Relaxed structures: NaCoF3

In NaCoF3, one F atom in 18 (site 1 of 2) was replaced by O or Cl. All runs used one cell of 30 atoms, in which the atoms and the lattice relaxed.

NaCoF3 (Cmcm), spin-polarized, relaxed in r2SCAN+rVV10:
{"group": "Cmcm", "cell": {"a": 3.014, "b": 10.018, "c": 7.35}, "sites": [["Co", "4a", 0, 0, 0], ["F", "4c", 0, 0.0789, 0.75], ["F", "8f", 0, 0.3678, 0.5605], ["Na", "4c", 0, 0.2514, 0.25]]}

O substituting for F (site 1 of 2) in NaCoF3 (Cmcm), 1 in 18, spin-polarized, relaxed in HSE06 (doubtful: the run may have ended in a false, metastable or unconverged electronic or spin state):
{"group": "Amm2", "cell": {"a": 7.377, "b": 9.236, "c": 10.184}, "sites": [["Co", "4c", 0.2652, 0, 0.3363], ["Co", "8f", 0.2492, 0.1661, 0.8336], ["F", "2a", 0, 0, 0.2689], ["F", "4c", 0.1904, 0, 0.9633], ["F", "4c", 0.3106, 0, 0.7048], ["F", "4d", 0, 0.165, 0.7537], ["F", "4e", 0.5, 0.1654, 0.9126], ["F", "8f", 0.1908, 0.1669, 0.4606], ["F", "8f", 0.3032, 0.1673, 0.2033], ["Na", "2a", 0, 0, 0.5846], ["Na", "2b", 0.5, 0, 0.0789], ["Na", "4d", 0, 0.1645, 0.0926], ["Na", "4e", 0.5, 0.1662, 0.5787], ["O", "2b", 0.5, 0, 0.3934]]}

O substituting for F (site 1 of 2) in NaCoF3 (Cmcm), 1 in 18, spin-polarized, relaxed in PBEsol:
{"group": "Amm2", "cell": {"a": 7.285, "b": 9.1, "c": 10.095}, "sites": [["Co", "4c", 0.2642, 0, 0.3379], ["Co", "8f", 0.2507, 0.1674, 0.8339], ["F", "2a", 0, 0, 0.2726], ["F", "4c", 0.1913, 0, 0.9631], ["F", "4c", 0.3098, 0, 0.704], ["F", "4d", 0, 0.163, 0.7574], ["F", "4e", 0.5, 0.1627, 0.912], ["F", "8f", 0.1921, 0.1683, 0.464], ["F", "8f", 0.3, 0.171, 0.2003], ["Na", "2a", 0, 0, 0.5825], ["Na", "2b", 0.5, 0, 0.0883], ["Na", "4d", 0, 0.1642, 0.0928], ["Na", "4e", 0.5, 0.1641, 0.5751], ["O", "2b", 0.5, 0, 0.3795]]}

O substituting for F (site 1 of 2) in NaCoF3 (Cmcm), 1 in 18, spin-polarized, relaxed in r2SCAN:
{"group": "Amm2", "cell": {"a": 7.316, "b": 9.153, "c": 10.043}, "sites": [["Co", "4c", 0.2653, 0, 0.337], ["Co", "8f", 0.2495, 0.166, 0.8335], ["F", "2a", 0, 0, 0.2697], ["F", "4c", 0.1899, 0, 0.9658], ["F", "4c", 0.3107, 0, 0.7022], ["F", "4d", 0, 0.1651, 0.7532], ["F", "4e", 0.5, 0.1638, 0.9132], ["F", "8f", 0.1892, 0.1674, 0.4625], ["F", "8f", 0.3032, 0.1672, 0.2014], ["Na", "2a", 0, 0, 0.5834], ["Na", "2b", 0.5, 0, 0.0819], ["Na", "4d", 0, 0.1643, 0.0904], ["Na", "4e", 0.5, 0.1659, 0.5787], ["O", "2b", 0.5, 0, 0.3947]]}

O substituting for F (site 1 of 2) in NaCoF3 (Cmcm), 1 in 18, spin-polarized, relaxed in r2SCAN+rVV10:
{"group": "Amm2", "cell": {"a": 7.288, "b": 9.107, "c": 9.964}, "sites": [["Co", "4c", 0.2649, 0, 0.3372], ["Co", "8f", 0.2496, 0.1659, 0.8335], ["F", "2a", 0, 0, 0.2694], ["F", "4c", 0.1897, 0, 0.9668], ["F", "4c", 0.3109, 0, 0.7009], ["F", "4d", 0, 0.1651, 0.7528], ["F", "4e", 0.5, 0.1637, 0.9135], ["F", "8f", 0.1885, 0.1676, 0.4636], ["F", "8f", 0.3034, 0.1672, 0.2002], ["Na", "2a", 0, 0, 0.5831], ["Na", "2b", 0.5, 0, 0.0827], ["Na", "4d", 0, 0.1644, 0.0897], ["Na", "4e", 0.5, 0.166, 0.5792], ["O", "2b", 0.5, 0, 0.3955]]}

Cl substituting for F (site 1 of 2) in NaCoF3 (Cmcm), 1 in 18, spin-polarized, relaxed in HSE06 (doubtful: the run may have ended in a false, metastable or unconverged electronic or spin state):
{"group": "Amm2", "cell": {"a": 7.744, "b": 9.252, "c": 10.241}, "sites": [["Cl", "2b", 0.5, 0, 0.4175], ["Co", "4c", 0.2301, 0, 0.3249], ["Co", "8f", 0.247, 0.167, 0.8362], ["F", "2a", 0, 0, 0.2402], ["F", "4c", 0.1903, 0, 0.9615], ["F", "4c", 0.3083, 0, 0.7125], ["F", "4d", 0, 0.1652, 0.7574], ["F", "4e", 0.5, 0.1665, 0.9079], ["F", "8f", 0.1751, 0.1667, 0.4548], ["F", "8f", 0.3011, 0.1689, 0.2019], ["Na", "2a", 0, 0, 0.5902], ["Na", "2b", 0.5, 0, 0.0743], ["Na", "4d", 0, 0.1721, 0.0821], ["Na", "4e", 0.5, 0.1799, 0.607]]}

Cl substituting for F (site 1 of 2) in NaCoF3 (Cmcm), 1 in 18, spin-polarized, relaxed in PBEsol:
{"group": "Amm2", "cell": {"a": 7.62, "b": 9.029, "c": 10.221}, "sites": [["Cl", "2b", 0.5, 0, 0.4081], ["Co", "4c", 0.2345, 0, 0.3267], ["Co", "8f", 0.247, 0.1677, 0.8359], ["F", "2a", 0, 0, 0.246], ["F", "4c", 0.1916, 0, 0.9634], ["F", "4c", 0.308, 0, 0.7098], ["F", "4d", 0, 0.1646, 0.7593], ["F", "4e", 0.5, 0.1669, 0.9068], ["F", "8f", 0.1776, 0.1683, 0.4588], ["F", "8f", 0.2976, 0.1704, 0.1983], ["Na", "2a", 0, 0, 0.5883], ["Na", "2b", 0.5, 0, 0.0766], ["Na", "4d", 0, 0.1698, 0.0838], ["Na", "4e", 0.5, 0.1774, 0.6045]]}
